Crystal record: HfTi3Sn8 (P422)

This crystal was derived from NbSn2 (I4/mcm) by replacing Nb by Hf, then replacing 75% of the Hf by Ti in an ordered pattern.

How was it computed?
The geometry is from r2SCAN (500 eV cutoff) under symmetry constraints. Values from PBEsol, the machine-learned potential PET-OMat-S and r2SCAN+D3(BJ)-ATM follow a separate relaxation.

Computing times, on virtual CPUs of a shared Intel Xeon server
Method | k-points | One run
r2SCAN | 6×5×5 | 3.3 min on 1 CPU
PBEsol | 6×5×5 | 94 s on 1 CPU
r2SCAN+D3(BJ)-ATM | 6×5×5 | 2.5 min on 1 CPU
PET-OMat-S | n/a | under 1 s on 1 CPU
One run is the wall time to compute the 12-atom cell from scratch, at fixed geometry with those k-points, plus any analysis of its bands, orbitals and charges, which differs between methods.

A machine-learned potential finds that this structure, once disturbed, distorts and gains at least 10 meV per atom. The density of states is a broadened average over interpolated bands, and can be 20% or more from the value at the Fermi level itself.

Where are the atoms?
{"space_group": "P422 (No. 89)", "abc_angstrom": [6.965, 6.965, 5.891], "angles": [90, 90, 90], "sites": [["Ti", "1a", 0, 0, 0], ["Ti", "1d", 0.5, 0.5, 0.5], ["Hf", "1b", 0, 0, 0.5], ["Ti", "1c", 0.5, 0.5, 0], ["Sn", "8p", 0.2023, 0.3056, 0.2453]]}

What does the calculation predict?
Property | r2SCAN | PBEsol | PET-OMat-S | r2SCAN+D3(BJ)-ATM
Formation energy (eV/atom) | −0.170 | −0.267 | −0.209 | n/a
Volume per atom (Å³) | 23.81 | 22.23 | 23.42 | 23.31
Bulk modulus (GPa) | n/a | 66 | 59 | n/a
Density of states within 0.4 eV of E_F (states/eV per atom) | 0.53 | 0.78 | n/a | 0.54
Shear modulus (GPa) | n/a | 29 | 29 | n/a
Debye temperature from elasticity (K) | n/a | 226 | 226 | n/a

It has no band gap in r2SCAN, and the states at the Fermi level are mainly Ti d and Sn p.

What is known of its stability?
At 0 K, PBEsol finds it unstable, with imaginary vibration at the zone centre (down to 42i cm⁻¹).